Computed properties of ScInAl2N4 (P1)

This crystal was modelled from InAlN2 (Pmn21; itself made from AlN by substitution) by replacing 50% of the In by Sc in an ordered pattern, then rearranging the Sc and In atoms into a pattern of space group P1.

Method
PBE: plane-wave DFT (VASP), gave the structure
HSE06: hybrid DFT (VASP), at the PBE geometry

Computing times, on virtual CPUs of a shared server
Method | k-points | One run
PBE (VASP) | 4×4×3 | 4.2 min on 4 CPUs
MS2 (VASP) | 4×4×3 | 4.7 min on 8 CPUs
HSE06 (VASP) | 2×2×2 | 12 min on 8 CPUs
One run is the wall time to compute the 24-atom cell from scratch, at fixed geometry with those k-points, plus any analysis of its bands, orbitals and charges, which differs between methods.

Structure
The crystal is triclinic (P1). Its primitive cell in POSCAR format:
ScInAl2N4
1.0
-3.2894 0.0056 -5.18
3.298 5.9393 0.0041
6.6078 0.0037 -5.1986
N Al Sc In
12 6 3 3
Direct
0.0589 0.9477 0.8057
0.3878 0.9462 0.4715
0.7246 0.9465 0.14
0.2605 0.0562 0.1023
0.5956 0.0548 0.7708
0.923 0.0517 0.4372
0.7166 0.3879 0.1728
0.0574 0.3863 0.8335
0.413 0.3868 0.5053
0.6474 0.6069 0.7695
0.9577 0.6106 0.4291
0.3189 0.6106 0.0976
0.801 0.9187 0.6934
0.1316 0.9182 0.355
0.4706 0.9229 0.0245
0.6864 0.081 0.302
0.0208 0.0794 0.9725
0.358 0.0769 0.6407
0.4587 0.4035 0.0266
0.7923 0.4058 0.6904
0.6865 0.5966 0.2931
0.1273 0.4004 0.3655
0.0227 0.5961 0.9653
0.3639 0.5995 0.631

Properties
Method | Band gap (eV) | Formation energy (eV/atom) | Volume per atom (Å³)
PBE | 2.24 | −1.033 | 12.70
HSE06 | 3.40 | n/a | n/a

In PBE the gap is direct in this ordered cell; the valence edge is mainly N p.

Stability
At 0 K, the machine-learned potential PET-MAD-S 1.6 finds no imaginary vibration at the zone centre.